Relaxed structures: HfZrN2

In HfZrN2, one Hf atom in 9 was replaced by Ti, Nb or W. All runs used one cell of 36 atoms, in which the atoms and the lattice relaxed.

HfZrN2 (P-6m2), relaxed in r2SCAN:
{"group": "P-6m2", "cell": {"a": 3.164, "c": 5.46}, "sites": [["Hf", "1b", 0, 0, 0.5], ["N", "2i", "2/3", "1/3", 0.2541], ["Zr", "1c", "1/3", "2/3", 0]]}

HfZrN2 (P-6m2), relaxed in r2SCAN+D3(BJ):
{"group": "P-6m2", "cell": {"a": 3.153, "c": 5.443}, "sites": [["Hf", "1a", 0, 0, 0], ["N", "2i", "2/3", "1/3", 0.246], ["Zr", "1d", "1/3", "2/3", 0.5]]}

HfZrN2 (P-6m2), relaxed in HSE06:
{"group": "P-6m2", "cell": {"a": 3.16, "c": 5.425}, "sites": [["Hf", "1a", 0, 0, 0], ["N", "2i", "2/3", "1/3", 0.2469], ["Zr", "1d", "1/3", "2/3", 0.5]]}

Ti substituting for Hf in HfZrN2 (P-6m2), 1 in 9, relaxed in r2SCAN:
{"group": "R3m", "cell": {"a": 9.459, "c": 16.349}, "sites": [["Hf", "3a", 0, 0, 0.5833], ["Hf", "3a", 0, 0, 0.9167], ["Hf", "18c", 0.0024, 0.3352, 0.9167], ["N", "9b", 0.2198, 0.1099, 0.1686], ["N", "9b", 0.2199, 0.11, 0.3314], ["N", "9b", 0.2219, 0.4437, 0.1681], ["N", "9b", 0.2219, 0.4439, 0.3318], ["N", "9b", 0.2221, 0.4441, 0.5013], ["N", "9b", 0.2221, 0.4442, 0.6654], ["Ti", "3a", 0, 0, 0.25], ["Zr", "9b", 0.1106, 0.2211, 0.0839], ["Zr", "9b", 0.1106, 0.2212, 0.416], ["Zr", "9b", 0.1111, 0.5555, 0.4167]]}

Ti substituting for Hf in HfZrN2 (P-6m2), 1 in 9, relaxed in PBEsol:
{"group": "R3m", "cell": {"a": 9.399, "c": 16.225}, "sites": [["Hf", "3a", 0, 0, 0.5833], ["Hf", "3a", 0, 0, 0.9168], ["Hf", "18c", 0.0021, 0.3351, 0.9167], ["N", "9b", 0.219, 0.1095, 0.1685], ["N", "9b", 0.2193, 0.1097, 0.3315], ["N", "9b", 0.2219, 0.4439, 0.1677], ["N", "9b", 0.222, 0.4441, 0.3322], ["N", "9b", 0.222, 0.4441, 0.5011], ["N", "9b", 0.2221, 0.4442, 0.6657], ["Ti", "3a", 0, 0, 0.25], ["Zr", "9b", 0.1107, 0.2213, 0.416], ["Zr", "9b", 0.1107, 0.2214, 0.0839], ["Zr", "9b", 0.1109, 0.5554, 0.4168]]}

Ti substituting for Hf in HfZrN2 (P-6m2), 1 in 9, relaxed in r2SCAN+D3(BJ):
{"group": "R3m", "cell": {"a": 9.427, "c": 16.294}, "sites": [["Hf", "3a", 0, 0, 0.5832], ["Hf", "3a", 0, 0, 0.9167], ["Hf", "18c", 0.0023, 0.3351, 0.9167], ["N", "9b", 0.2196, 0.1098, 0.1686], ["N", "9b", 0.2198, 0.1099, 0.3314], ["N", "9b", 0.2219, 0.4438, 0.1681], ["N", "9b", 0.222, 0.444, 0.3318], ["N", "9b", 0.2221, 0.4441, 0.5013], ["N", "9b", 0.2221, 0.4442, 0.6654], ["Ti", "3a", 0, 0, 0.25], ["Zr", "9b", 0.1106, 0.2212, 0.0839], ["Zr", "9b", 0.1106, 0.2212, 0.4161], ["Zr", "9b", 0.111, 0.5555, 0.4167]]}

Ti substituting for Hf in HfZrN2 (P-6m2), 1 in 9, relaxed in HSE06:
{"group": "R3m", "cell": {"a": 9.445, "c": 16.235}, "sites": [["Hf", "3a", 0, 0, 0.5832], ["Hf", "3a", 0, 0, 0.9168], ["Hf", "18c", 0.0023, 0.3352, 0.9167], ["N", "9b", 0.219, 0.1095, 0.1685], ["N", "9b", 0.2193, 0.1096, 0.3316], ["N", "9b", 0.2219, 0.4439, 0.1676], ["N", "9b", 0.222, 0.4441, 0.3322], ["N", "9b", 0.2221, 0.4441, 0.501], ["N", "9b", 0.2221, 0.4442, 0.6658], ["Ti", "3a", 0, 0, 0.25], ["Zr", "9b", 0.1106, 0.2212, 0.416], ["Zr", "9b", 0.1106, 0.2212, 0.0839], ["Zr", "9b", 0.111, 0.5555, 0.4168]]}

Nb substituting for Hf in HfZrN2 (P-6m2), 1 in 9, relaxed in r2SCAN:
{"group": "R3m", "cell": {"a": 9.464, "c": 16.393}, "sites": [["Hf", "3a", 0, 0, 0.5837], ["Hf", "3a", 0, 0, 0.9162], ["Hf", "18c", 0.0005, 0.3317, 0.25], ["N", "9b", 0.2209, 0.1104, 0.168], ["N", "9b", 0.221, 0.1105, 0.3319], ["N", "9b", 0.2218, 0.4437, 0.1682], ["N", "9b", 0.222, 0.444, 0.6652], ["N", "9b", 0.2221, 0.4441, 0.3321], ["N", "9b", 0.2222, 0.1111, 0.8346], ["Nb", "3a", 0, 0, 0.2501], ["Zr", "9b", 0.1108, 0.2215, 0.0829], ["Zr", "9b", 0.111, 0.222, 0.4172], ["Zr", "9b", 0.111, 0.5555, 0.4166]]}

Nb substituting for Hf in HfZrN2 (P-6m2), 1 in 9, relaxed in PBEsol:
{"group": "R3m", "cell": {"a": 9.408, "c": 16.255}, "sites": [["Hf", "3a", 0, 0, 0.5836], ["Hf", "3a", 0, 0, 0.9164], ["Hf", "18c", 0.0004, 0.332, 0.25], ["N", "9b", 0.22, 0.11, 0.168], ["N", "9b", 0.2202, 0.1101, 0.3319], ["N", "9b", 0.2219, 0.4437, 0.1679], ["N", "9b", 0.222, 0.444, 0.6654], ["N", "9b", 0.2221, 0.4443, 0.3324], ["N", "9b", 0.2222, 0.4444, 0.5011], ["Nb", "3a", 0, 0, 0.25], ["Zr", "9b", 0.1108, 0.5554, 0.4167], ["Zr", "9b", 0.1109, 0.2219, 0.0829], ["Zr", "9b", 0.111, 0.2221, 0.4171]]}

Nb substituting for Hf in HfZrN2 (P-6m2), 1 in 9, relaxed in r2SCAN+D3(BJ):
{"group": "R3m", "cell": {"a": 9.433, "c": 16.335}, "sites": [["Hf", "3a", 0, 0, 0.5837], ["Hf", "3a", 0, 0, 0.9163], ["Hf", "18c", 0.0005, 0.3318, 0.25], ["N", "9b", 0.2208, 0.1104, 0.168], ["N", "9b", 0.221, 0.1105, 0.3319], ["N", "9b", 0.2219, 0.4437, 0.1682], ["N", "9b", 0.222, 0.444, 0.6652], ["N", "9b", 0.2221, 0.4441, 0.3321], ["N", "9b", 0.2222, 0.1111, 0.8346], ["Nb", "3a", 0, 0, 0.2501], ["Zr", "9b", 0.1108, 0.2215, 0.0829], ["Zr", "9b", 0.111, 0.222, 0.4172], ["Zr", "9b", 0.111, 0.5555, 0.4166]]}

Nb substituting for Hf in HfZrN2 (P-6m2), 1 in 9, relaxed in HSE06:
{"group": "R3m", "cell": {"a": 9.447, "c": 16.285}, "sites": [["Hf", "3a", 0, 0, 0.5837], ["Hf", "3a", 0, 0, 0.9162], ["Hf", "18c", 0.0006, 0.3316, 0.25], ["N", "9b", 0.2203, 0.1102, 0.1678], ["N", "9b", 0.2205, 0.1103, 0.3321], ["N", "9b", 0.2219, 0.4437, 0.1679], ["N", "9b", 0.222, 0.4439, 0.6655], ["N", "9b", 0.2221, 0.4442, 0.3324], ["N", "9b", 0.2222, 0.1111, 0.8342], ["Nb", "3a", 0, 0, 0.2502], ["Zr", "9b", 0.1107, 0.2215, 0.0828], ["Zr", "9b", 0.1109, 0.5555, 0.4166], ["Zr", "9b", 0.111, 0.2219, 0.4172]]}

W substituting for Hf in HfZrN2 (P-6m2), 1 in 9, relaxed in r2SCAN:
{"group": "R3m", "cell": {"a": 9.436, "c": 16.414}, "sites": [["Hf", "3a", 0, 0, 0.5835], ["Hf", "3a", 0, 0, 0.9163], ["Hf", "18c", 0.0011, 0.3304, 0.25], ["N", "9b", 0.216, 0.108, 0.1684], ["N", "9b", 0.2164, 0.1082, 0.3313], ["N", "9b", 0.2213, 0.4426, 0.1685], ["N", "9b", 0.2214, 0.4428, 0.6649], ["N", "9b", 0.2219, 0.4437, 0.3321], ["N", "9b", 0.2222, 0.4443, 0.5015], ["W", "3a", 0, 0, 0.25], ["Zr", "9b", 0.1106, 0.2212, 0.082], ["Zr", "9b", 0.1109, 0.2218, 0.4181], ["Zr", "9b", 0.111, 0.222, 0.75]]}

W substituting for Hf in HfZrN2 (P-6m2), 1 in 9, relaxed in PBEsol:
{"group": "R3m", "cell": {"a": 9.382, "c": 16.272}, "sites": [["Hf", "3a", 0, 0, 0.5836], ["Hf", "3a", 0, 0, 0.9164], ["Hf", "18c", 0.001, 0.331, 0.25], ["N", "9b", 0.2152, 0.1076, 0.1685], ["N", "9b", 0.2158, 0.1079, 0.3311], ["N", "9b", 0.2214, 0.4429, 0.168], ["N", "9b", 0.2215, 0.443, 0.6653], ["N", "9b", 0.222, 0.444, 0.3325], ["N", "9b", 0.2221, 0.4442, 0.5013], ["W", "3a", 0, 0, 0.2499], ["Zr", "9b", 0.1109, 0.5554, 0.4168], ["Zr", "9b", 0.111, 0.2219, 0.082], ["Zr", "9b", 0.111, 0.222, 0.4179]]}

W substituting for Hf in HfZrN2 (P-6m2), 1 in 9, relaxed in r2SCAN+D3(BJ):
{"group": "R3m", "cell": {"a": 9.405, "c": 16.357}, "sites": [["Hf", "3a", 0, 0, 0.5836], ["Hf", "3a", 0, 0, 0.9163], ["Hf", "18c", 0.0011, 0.3305, 0.25], ["N", "9b", 0.216, 0.108, 0.1684], ["N", "9b", 0.2164, 0.1082, 0.3313], ["N", "9b", 0.2213, 0.4426, 0.1684], ["N", "9b", 0.2214, 0.4428, 0.6649], ["N", "9b", 0.2219, 0.4438, 0.3321], ["N", "9b", 0.2222, 0.4443, 0.5015], ["W", "3a", 0, 0, 0.25], ["Zr", "9b", 0.1107, 0.2213, 0.082], ["Zr", "9b", 0.1109, 0.2218, 0.4181], ["Zr", "9b", 0.111, 0.2221, 0.7501]]}

W substituting for Hf in HfZrN2 (P-6m2), 1 in 9, relaxed in HSE06:
{"group": "R3m", "cell": {"a": 9.419, "c": 16.313}, "sites": [["Hf", "3a", 0, 0, 0.5835], ["Hf", "3a", 0, 0, 0.9163], ["Hf", "18c", 0.0011, 0.3304, 0.25], ["N", "9b", 0.2158, 0.1079, 0.1681], ["N", "9b", 0.2163, 0.1082, 0.3316], ["N", "9b", 0.2212, 0.4425, 0.1682], ["N", "9b", 0.2212, 0.4425, 0.6652], ["N", "9b", 0.2218, 0.4437, 0.3325], ["N", "9b", 0.2221, 0.4443, 0.5011], ["W", "3a", 0, 0, 0.25], ["Zr", "9b", 0.1104, 0.2209, 0.0819], ["Zr", "9b", 0.1107, 0.2214, 0.4181], ["Zr", "9b", 0.1109, 0.2218, 0.7501]]}
